Relaxed structures: WMoTe4

A uniaxial stress strained a sheet of WMoTe4 along a shortest lattice vector. Positive strain is tensile. The atoms and the rest of the lattice relaxed, so that the only stress is the imposed one.

A sheet of WMoTe4, -2% uniaxial strain along a shortest lattice vector, relaxed in PBEsol:
6
Lattice="0 -6.3124 0 3.354 0 0 0 0 17.1518" pbc="T T F"
Te 0 -0.883 6.503
Te 1.677 -4.104 7.093
W 1.677 -0.229 8.491
Mo 0 -2.516 8.665
Te 0 -4.954 10.062
Te 1.677 -1.855 10.649

A sheet of WMoTe4, -1% uniaxial strain along a shortest lattice vector, relaxed in PBEsol:
6
Lattice="0 -6.2858 0 3.3882 0 0 0 0 17.1518" pbc="T T F"
Te 0 -0.875 6.504
Te 1.694 -4.078 7.101
W 1.694 -0.233 8.486
Mo 0 -2.5 8.671
Te 0 -4.942 10.055
Te 1.694 -1.852 10.648

A sheet of WMoTe4, +1% uniaxial strain along a shortest lattice vector, relaxed in PBEsol:
6
Lattice="0 -6.2449 0 3.4566 0 0 0 0 17.1518" pbc="T T F"
Te 0 -0.86 6.511
Te 1.728 -4.035 7.116
W 1.728 -0.238 8.477
Mo 0 -2.477 8.68
Te 0 -4.927 10.04
Te 1.728 -1.848 10.641

A sheet of WMoTe4, +2% uniaxial strain along a shortest lattice vector, relaxed in PBEsol:
6
Lattice="0 -6.2288 0 3.4909 0 0 0 0 17.1518" pbc="T T F"
Te 0 -0.853 6.515
Te 1.745 -4.017 7.122
W 1.745 -0.239 8.473
Mo 0 -2.469 8.684
Te 0 -4.923 10.033
Te 1.745 -1.848 10.637

A sheet of WMoTe4, +2% uniaxial strain along a shortest lattice vector, other dimensions held, relaxed in PBEsol:
6
Lattice="0 -6.2621 0 3.4909 0 0 0 0 17.1518" pbc="T T F"
Te 0 -0.859 6.518
Te 1.745 -4.041 7.127
W 1.745 -0.24 8.474
Mo 0 -2.482 8.683
Te 0 -4.947 10.028
Te 1.745 -1.856 10.634
